Relaxed structures: PtOTe

In PtOTe, every Pt atom was replaced by Ti, Ru or Ir. Each began in the structure of PtOTe, and the atoms and the lattice relaxed within its symmetry.

PtOTe (P3m1), unstable to distortion according to a learned potential, relaxed in PBEsol (GPAW):
{"group": "P3m1", "cell": {"a": 3.628, "c": 4.204}, "sites": [["O", "1a", 0, 0, 0.2762], ["Pt", "1c", "2/3", "1/3", 0.0352], ["Te", "1b", "1/3", "2/3", 0.6885]]}

TiOTe (P3m1), relaxed in PBEsol (GPAW):
{"group": "P3m1", "cell": {"a": 3.293, "c": 5.912}, "sites": [["O", "1a", 0, 0, 0.1841], ["Te", "1b", "1/3", "2/3", 0.7372], ["Ti", "1c", "2/3", "1/3", 0.0787]]}
